Relaxed structures: CsRbIn2O2

Films of CsRbIn2O2 with (010) faces were cut to different thicknesses. Each has the bulk's composition, and bare surfaces. Indices refer to the conventional cell of the ordered crystal (Cm). The in-plane lattice was held at the bulk's, and all atoms relaxed.

CsRbIn2O2 (Cm), relaxed in HSE06 (our DFT code):
{"group": "Cm", "cell": {"a": 14.136, "b": 3.599, "c": 6.619, "beta": 105.56}, "sites": [["Cs", "2a", 0.4982, 0.5, 0.9959], ["In", "2a", 0.0472, 0.5, 0.5176], ["In", "2a", 0.2314, 0, 0.8062], ["O", "2a", 0.1384, 0.5, 0.8422], ["O", "2a", 0.1419, 0, 0.4781], ["Rb", "2a", 0.2723, 0.5, 0.3285]]}

CsRbIn2O2 (Cm), relaxed in r2SCAN+D3(BJ)-ATM (our DFT code):
{"group": "Cm", "cell": {"a": 14.034, "b": 3.574, "c": 6.525, "beta": 106.37}, "sites": [["Cs", "2a", 0.0001, 0, 0.9982], ["In", "2a", 0.0441, 0.5, 0.519], ["In", "2a", 0.2348, 0, 0.8055], ["O", "2a", 0.1392, 0, 0.4731], ["O", "2a", 0.1415, 0.5, 0.8485], ["Rb", "2a", 0.2699, 0.5, 0.3243]]}

CsRbIn2O2 (Cm), relaxed in LDA (SIESTA):
{"group": "Cm", "cell": {"a": 13.64, "b": 3.52, "c": 6.361, "beta": 106.59}, "sites": [["Cs", "2a", 0.0033, 0, 0.0004], ["In", "2a", 0.0394, 0.5, 0.517], ["In", "2a", 0.2396, 0, 0.8073], ["O", "2a", 0.1386, 0, 0.4633], ["O", "2a", 0.1419, 0.5, 0.8592], ["Rb", "2a", 0.2668, 0.5, 0.3213]]}

The (010) surface of CsRbIn2O2 (Cm), 3.6 Å film, relaxed in HSE06 (our DFT code):
12
Lattice="13.8821 -0.0483 0 -1.2786 6.4952 0 0 0 14.7818" pbc="T T F"
Cs 5.852 3.643 4.293
In 2.409 6.464 4.753
O 3.967 5.228 5.521
O 4.797 1.533 5.718
In 6.382 0.309 6.381
Rb 2.712 3.106 6.628
Rb 9.014 6.33 8.154
In 12.683 3.532 8.401
O 11.098 4.757 9.064
O 11.547 1.956 9.261
In 9.989 3.192 10.029
Cs 13.432 0.372 10.489

The (010) surface of CsRbIn2O2 (Cm), 3.6 Å film, relaxed in PBEsol (our DFT code):
12
Lattice="13.5948 0.0003 0 -1.2299 6.3579 0 0 0 14.7818" pbc="T T F"
Cs 5.788 3.577 4.404
In 2.295 6.344 4.947
O 3.904 5.097 5.608
O 4.696 1.557 5.853
In 6.319 0.321 6.406
Rb 2.645 3.062 6.772
Rb 8.828 6.241 8.01
In 12.501 3.5 8.375
O 10.878 4.736 8.928
O 11.316 1.919 9.173
In 9.707 3.165 9.834
Cs 13.2 0.398 10.378

The (010) surface of CsRbIn2O2 (Cm), 3.6 Å film, relaxed in r2SCAN (our DFT code):
12
Lattice="13.8189 0.0209 0 -1.2406 6.4442 0 0 0 14.7818" pbc="T T F"
Cs 5.879 3.63 4.283
In 2.43 6.446 4.742
O 3.982 5.203 5.514
O 4.769 1.557 5.739
In 6.36 0.329 6.39
Rb 2.68 3.109 6.612
Rb 8.969 6.342 8.17
In 12.65 3.561 8.392
O 11.058 4.789 9.043
O 11.512 1.992 9.268
In 9.96 3.235 10.04
Cs 13.408 0.418 10.499

The (010) surface of CsRbIn2O2 (Cm), 3.6 Å film, relaxed in r2SCAN+D3(BJ)-ATM (our DFT code):
12
Lattice="13.736 -0.0178 0 -1.2511 6.406 0 0 0 14.7818" pbc="T T F"
Cs 5.854 3.599 4.311
In 2.392 6.396 4.761
O 3.944 5.154 5.531
O 4.737 1.539 5.773
In 6.325 0.312 6.424
Rb 2.635 3.071 6.631
Rb 8.877 6.265 8.151
In 12.567 3.506 8.358
O 10.979 4.733 9.009
O 11.437 1.942 9.25
In 9.886 3.184 10.02
Cs 13.348 0.387 10.471

The (010) surface of CsRbIn2O2 (Cm), 5.3 Å film, relaxed in HSE06 (our DFT code) (doubtful: the cell's symmetry or starting geometry may have kept it from a lower structure):
18
Lattice="13.8821 -0.0483 0 -1.2786 6.4952 0 0 0 16.5636" pbc="T T F"
Cs 6.128 3.236 6.085
Rb 10.23 0.285 6.348
In 12.152 3.379 6.419
In 4.036 0.072 6.456
O 10.675 4.79 6.718
O 4.286 5.195 6.722
Cs 13.647 0.266 8.282
O 4.853 1.112 8.282
O 11.356 2.346 8.282
Rb 2.912 3.25 8.282
In 9.571 3.75 8.282
In 5.386 6.251 8.282
O 10.675 4.79 9.846
O 4.286 5.195 9.842
In 4.036 0.072 10.108
In 12.152 3.379 10.145
Rb 10.23 0.285 10.215
Cs 6.128 3.236 10.479

The (010) surface of CsRbIn2O2 (Cm), 5.3 Å film, relaxed in PBEsol (our DFT code) (doubtful: the cell's symmetry or starting geometry may have kept it from a lower structure):
18
Lattice="13.5948 0.0003 0 -1.2299 6.3579 0 0 0 16.5636" pbc="T T F"
Cs 6.006 3.144 6.164
Rb 10.013 0.333 6.375
In 3.863 0.123 6.501
In 12.024 3.336 6.469
O 10.487 4.707 6.71
O 4.192 5.122 6.72
Cs 13.413 0.276 8.282
O 4.758 1.226 8.282
O 11.162 2.234 8.282
Rb 2.766 3.238 8.282
In 9.379 3.664 8.282
In 5.313 6.171 8.282
O 4.192 5.122 9.843
O 10.487 4.707 9.853
In 3.863 0.123 10.063
In 12.024 3.336 10.095
Rb 10.013 0.333 10.189
Cs 6.006 3.144 10.4

The (010) surface of CsRbIn2O2 (Cm), 5.3 Å film, relaxed in r2SCAN (our DFT code) (doubtful: the cell's symmetry or starting geometry may have kept it from a lower structure):
18
Lattice="13.8189 0.0209 0 -1.2406 6.4442 0 0 0 16.5636" pbc="T T F"
Cs 6.096 3.208 6.125
Rb 10.206 0.351 6.369
In 12.192 3.398 6.449
In 3.947 0.123 6.488
O 10.681 4.785 6.72
O 4.251 5.205 6.727
Cs 13.653 0.306 8.282
O 4.818 1.195 8.282
O 11.356 2.334 8.282
Rb 2.832 3.276 8.282
In 9.566 3.746 8.282
In 5.376 6.25 8.282
O 10.681 4.785 9.844
O 4.251 5.205 9.836
In 3.947 0.123 10.075
In 12.192 3.398 10.114
Rb 10.206 0.351 10.194
Cs 6.096 3.208 10.439

The (010) surface of CsRbIn2O2 (Cm), 5.3 Å film, relaxed in r2SCAN+D3(BJ)-ATM (our DFT code) (doubtful: the cell's symmetry or starting geometry may have kept it from a lower structure):
18
Lattice="13.736 -0.0178 0 -1.2511 6.406 0 0 0 16.5636" pbc="T T F"
Cs 6.05 3.166 6.128
Rb 10.142 0.323 6.372
In 3.897 0.101 6.491
In 12.14 3.356 6.457
O 10.615 4.727 6.717
O 4.199 5.155 6.726
Cs 13.593 0.281 8.282
O 4.772 1.176 8.282
O 11.295 2.285 8.282
Rb 2.776 3.234 8.282
In 9.503 3.69 8.282
In 5.322 6.198 8.282
O 10.615 4.727 9.846
O 4.199 5.155 9.838
In 3.897 0.101 10.072
In 12.14 3.356 10.107
Rb 10.142 0.323 10.192
Cs 6.05 3.166 10.436

The (010) surface of CsRbIn2O2 (Cm), 7.1 Å film, relaxed in HSE06 (our DFT code):
24
Lattice="13.8821 -0.0483 0 -1.2786 6.4952 0 0 0 18.3455" pbc="T T F"
In 5.006 0.329 6.306
In 11.177 3.062 6.326
Cs 6.829 3.373 6.554
Rb 9.495 0.104 7.009
O 9.811 4.436 7.135
O 5.198 5.563 7.15
Cs 13.492 -0.014 7.423
Rb 3.077 3.572 7.721
O 5.08 1.38 8.272
O 11.089 2.09 8.35
In 9.617 3.582 9.118
In 5.29 6.45 9.124
In 3.315 0.359 9.227
In 12.87 3.179 9.221
O 3.508 5.361 9.996
O 11.382 4.604 10.073
Rb 10.657 0.3 10.624
Cs 5.912 3.258 10.923
O 3.51 1.213 11.21
O 12.778 2.291 11.195
Rb 1.914 3.376 11.336
Cs 0.527 0.149 11.792
In 11.308 3.553 12.039
In 3.597 6.333 12.019

The (010) surface of CsRbIn2O2 (Cm), 7.1 Å film, relaxed in PBEsol (our DFT code):
24
Lattice="13.5948 0.0003 0 -1.2299 6.3579 0 0 0 18.3455" pbc="T T F"
In 11.06 3.029 6.318
In 4.786 0.381 6.421
Cs 6.695 3.297 6.586
Rb 9.267 0.158 6.948
O 9.539 4.303 7.067
O 5.149 5.529 7.152
Cs 13.183 0.019 7.476
Rb 3.019 3.505 7.758
O 10.923 2.012 8.336
O 4.993 1.468 8.397
In 9.421 3.502 9.079
In 12.685 3.176 9.19
In 5.273 6.355 9.156
In 3.239 0.323 9.266
O 11.175 4.647 9.949
O 3.51 5.191 10.009
Rb 10.431 0.326 10.587
Cs 5.771 3.198 10.869
O 12.562 2.35 11.194
O 3.356 1.124 11.278
Rb 1.855 3.337 11.397
Cs 0.513 0.118 11.759
In 10.968 3.56 11.924
In 3.647 6.208 12.027

The (010) surface of CsRbIn2O2 (Cm), 7.1 Å film, relaxed in r2SCAN (our DFT code):
24
Lattice="13.8189 0.0209 0 -1.2406 6.4442 0 0 0 18.3455" pbc="T T F"
In 11.149 3.079 6.305
In 4.946 0.372 6.376
Cs 6.837 3.363 6.559
Rb 9.404 0.164 7.004
O 9.738 4.419 7.119
O 5.242 5.595 7.181
Cs 13.387 0.04 7.424
Rb 3.116 3.56 7.741
O 5.071 1.441 8.344
O 11.083 2.104 8.332
In 9.593 3.582 9.114
In 3.303 0.35 9.232
In 12.862 3.236 9.171
In 5.332 6.447 9.175
O 11.36 4.673 10.002
O 3.553 5.315 10.013
Rb 10.646 0.348 10.604
Cs 5.858 3.252 10.921
O 3.448 1.187 11.226
O 12.771 2.383 11.165
Rb 1.875 3.376 11.342
Cs 0.548 0.13 11.786
In 11.235 3.605 11.97
In 3.619 6.291 12.04

The (010) surface of CsRbIn2O2 (Cm), 7.1 Å film, relaxed in r2SCAN+D3(BJ)-ATM (our DFT code):
24
Lattice="13.736 -0.0178 0 -1.2511 6.406 0 0 0 18.3455" pbc="T T F"
In 11.106 3.034 6.313
In 4.881 0.349 6.382
Cs 6.784 3.316 6.546
Rb 9.352 0.137 6.993
O 9.67 4.356 7.11
O 5.187 5.548 7.167
Cs 13.324 0.017 7.433
Rb 3.072 3.517 7.739
O 5.034 1.427 8.343
O 11.015 2.054 8.337
In 9.516 3.525 9.104
In 6.542 -0.005 9.16
In 3.274 0.331 9.242
In 12.785 3.189 9.186
O 11.276 4.621 10.003
O 3.521 5.266 10.009
Rb 10.565 0.306 10.606
Cs 5.83 3.228 10.913
O 3.428 1.162 11.235
O 12.681 2.336 11.178
Rb 1.859 3.349 11.353
Cs 0.541 0.122 11.8
In 11.124 3.543 11.964
In 3.612 6.246 12.032

The (010) surface of CsRbIn2O2 (Cm), 7.1 Å film, relaxed in LDA (SIESTA):
24
Lattice="13.3094 0.0157 0 -1.1968 6.2458 0 0 0 18.3455" pbc="T T F"
In 10.836 2.98 6.342
In 4.685 0.382 6.434
Cs 6.595 3.22 6.62
Rb 9.029 0.185 6.953
O 9.293 4.246 7.115
O 5.115 5.438 7.185
Cs 11.621 6.258 7.54
Rb 3.012 3.464 7.776
O 4.914 1.502 8.411
O 10.684 1.944 8.362
In 12.466 3.148 9.15
In 9.195 3.444 9.131
In 6.409 0.017 9.196
In 3.138 0.313 9.214
O 10.97 4.633 9.934
O 3.431 5.059 9.983
Rb 10.265 0.349 10.569
Cs 5.565 3.128 10.806
O 3.237 1.115 11.231
O 12.368 2.323 11.16
Rb 1.776 3.3 11.392
Cs 0.538 0.089 11.725
In 10.741 3.513 11.911
In 3.583 6.095 12.003
